Relaxed structures: In3AsSb2

One point defect at a time was put into In3AsSb2: Sb-on-As antisite; Sb vacancy; Sb interstitial. The perfect cell has 30 atoms. Its lattice was held, and the atoms relaxed.

In3AsSb2 (Cm), relaxed in PBE:
{"group": "Cm", "cell": {"a": 7.933, "b": 13.769, "c": 4.598, "beta": 125.42}, "sites": [["As", "2a", 0.2522, 0, 0.2521], ["In", "2a", 0.4807, 0, 0.9803], ["In", "4b", 0.0104, 0.1582, 0.0104], ["Sb", "4b", 0.2481, 0.334, 0.2484]]}

A neutral Sb-on-As antisite in In3AsSb2 (Cm), 30-atom cell, relaxed in PBE:
30
Lattice="-6.8969 6.8845 -3.2324 -6.8969 -6.8845 -3.2324 -9.1958 0 6.4648" pbc="T T T"
Sb -11.481 -2.289 -4.876
Sb -11.481 2.289 -4.876
In -16.229 0 -3.165
In -11.372 0 -3.179
In -6.855 0 -3.1
Sb -9.224 -4.591 -1.619
As -18.441 0 -1.616
Sb -13.796 0 -1.64
As -9.144 0 -1.635
As -4.582 0 -1.618
Sb -9.224 4.591 -1.619
In -18.363 -2.187 -0.069
In -9.193 -2.179 -0.077
In -4.608 -2.198 -0.084
In -18.363 2.187 -0.069
In -9.193 2.179 -0.077
In -4.608 2.198 -0.084
In -13.795 -2.288 0.011
In -13.795 2.288 0.011
Sb -11.465 -2.289 1.64
Sb -6.898 -2.258 1.621
Sb -11.465 2.289 1.64
Sb -6.898 2.258 1.621
Sb -16.102 -2.301 1.667
Sb -16.102 2.301 1.667
In -16.112 -4.727 3.18
In -16.112 4.727 3.18
In -11.504 0 3.358
In -6.926 0 3.359
As -9.214 0 4.832

A neutral Sb vacancy in In3AsSb2 (Cm), 30-atom cell, relaxed in PBE:
29
Lattice="-6.8969 6.8845 -3.2324 -6.8969 -6.8845 -3.2324 -9.1958 0 6.4648" pbc="T T T"
Sb -11.491 2.295 -4.949
In -16.15 -0.109 -3.152
In -6.935 -0.028 -3.179
In -11.507 0.292 -2.911
Sb -8.878 4.615 -1.768
As -4.59 -0.057 -1.709
Sb -9.141 -4.597 -1.578
As -18.408 -0.046 -1.614
As -13.857 -0.029 -1.648
As -9.178 0.012 -1.588
In -4.458 -2.215 -0.059
In -13.782 2.148 -0.052
In -18.323 2.169 -0.095
In -9.258 2.301 -0.125
In -19.073 -2.155 0.022
In -13.942 -2.173 -0.015
In -9.215 -2.176 -0.01
In -4.592 1.803 0.171
Sb -16.423 -2.268 1.509
Sb -11.569 -2.28 1.625
Sb -6.818 -2.295 1.613
Sb -6.968 2.332 1.589
Sb -16.052 2.332 1.662
Sb -11.507 2.346 1.67
In -16.126 -4.672 3.055
In -15.383 4.731 3.243
In -6.872 0.033 3.327
In -11.425 0.004 3.352
As -9.128 -0.028 4.838
